Relaxed structures: Sr2ZnN2

In Sr2ZnN2, every N atom was replaced by P or As. Each began in the structure of Sr2ZnN2, and the atoms and the lattice relaxed within its symmetry.

Sr2ZnN2 (I4/mmm), relaxed in r2SCAN (VASP):
{"group": "I4/mmm", "cell": {"a": 3.858, "c": 12.81}, "sites": [["N", "4e", 0, 0, 0.1427], ["Sr", "4e", 0, 0, 0.3415], ["Zn", "2a", 0, 0, 0]]}

Sr2ZnN2 (I4/mmm), relaxed in rev-vdW-DF2 (CP2K):
{"group": "I4/mmm", "cell": {"a": 3.869, "c": 12.86}, "sites": [["N", "4e", 0, 0, 0.1438], ["Sr", "4e", 0, 0, 0.3419], ["Zn", "2a", 0, 0, 0]]}

Sr2ZnP2 (I4/mmm), relaxed in PBEsol (VASP):
{"group": "I4/mmm", "cell": {"a": 4.36, "c": 15.095}, "sites": [["P", "4e", 0, 0, 0.145], ["Sr", "4e", 0, 0, 0.3437], ["Zn", "2a", 0, 0, 0]]}

Sr2ZnP2 (I4/mmm), relaxed in rev-vdW-DF2 (CP2K):
{"group": "I4/mmm", "cell": {"a": 4.402, "c": 15.255}, "sites": [["P", "4e", 0, 0, 0.1455], ["Sr", "4e", 0, 0, 0.3443], ["Zn", "2a", 0, 0, 0]]}

Sr2ZnAs2 (I4/mmm), relaxed in r2SCAN (VASP):
{"group": "I4/mmm", "cell": {"a": 4.514, "c": 15.706}, "sites": [["As", "4e", 0, 0, 0.1451], ["Sr", "4e", 0, 0, 0.3429], ["Zn", "2a", 0, 0, 0]]}

Sr2ZnAs2 (I4/mmm), relaxed in PBEsol (VASP):
{"group": "I4/mmm", "cell": {"a": 4.463, "c": 15.559}, "sites": [["As", "4e", 0, 0, 0.1466], ["Sr", "4e", 0, 0, 0.3436], ["Zn", "2a", 0, 0, 0]]}

Sr2ZnAs2 (I4/mmm), relaxed in rev-vdW-DF2 (CP2K):
{"group": "I4/mmm", "cell": {"a": 4.512, "c": 15.778}, "sites": [["As", "4e", 0, 0, 0.1471], ["Sr", "4e", 0, 0, 0.3443], ["Zn", "2a", 0, 0, 0]]}
